Computed properties of Ir2Ni10Cu3Au (Pmmm)

Ir2Ni10Cu3Au was derived from IrNi5Cu2 (Immm) by replacing 25% of the Cu by Au in an ordered pattern.

Structure relaxed by PBEsol in the program VASP. Also run on that structure: r2SCAN (VASP). Relaxed separately: the machine-learned potential SevenNet-l3i5.

Computing times, on virtual CPUs of a shared Intel Xeon server
Method | k-points | One run
PBEsol (VASP) | 6×6×5 | 2.8 min on 16 CPUs
r2SCAN (VASP) | 6×6×5 | 14 min on 16 CPUs
SevenNet-l3i5 | n/a | 1 s on 1 CPU
One run is the wall time to compute the 16-atom cell from scratch, at fixed geometry with those k-points, plus any analysis of its bands, orbitals and charges, which differs between methods.

In a related crystal, the spin moment per atom still moved on a denser k-mesh. The density of states is a broadened average over interpolated bands, and can be 20% or more from the value at the Fermi level itself. The spins were started parallel, and another order may lie lower.

data_Ir2Ni10Cu3Au
_symmetry_space_group_name_H-M 'Pmmm'
_symmetry_Int_Tables_number 47
_cell_length_a 5.055
_cell_length_b 5.15
_cell_length_c 7.064
_cell_angle_alpha 90
_cell_angle_beta 90
_cell_angle_gamma 90
loop_
_atom_site_label
_atom_site_fract_x
_atom_site_fract_y
_atom_site_fract_z
Ni1 0 0 0
Ni2 0.5 0.5 0.5
Ni3 0.2537 0.2559 0.2446
Au1 0 0 0.5
Cu1 0.5 0.5 0
Cu2 0 0.5 0
Cu3 0.5 0 0.5
Ir1 0.5 0 0
Ir2 0 0.5 0.5

Property | PBEsol | SevenNet-l3i5 | r2SCAN
Formation energy (eV/atom) | 0.059 | 0.072 | n/a
Spin moment per atom (μB) | 0.14 | n/a | 0.48
Volume per atom (Å³) | 11.49 | 11.94 | n/a
Bulk modulus (GPa) | n/a | 198 | n/a
Density of states within 0.4 eV of E_F (states/eV per atom) | 1.56 | n/a | 1.04

It has no band gap in PBEsol, and the states at the Fermi level are mainly Ni d.

At 0 K, SevenNet-l3i5 finds no imaginary vibration in a supercell of 64 atoms. In PBEsol it is unstable against its elements.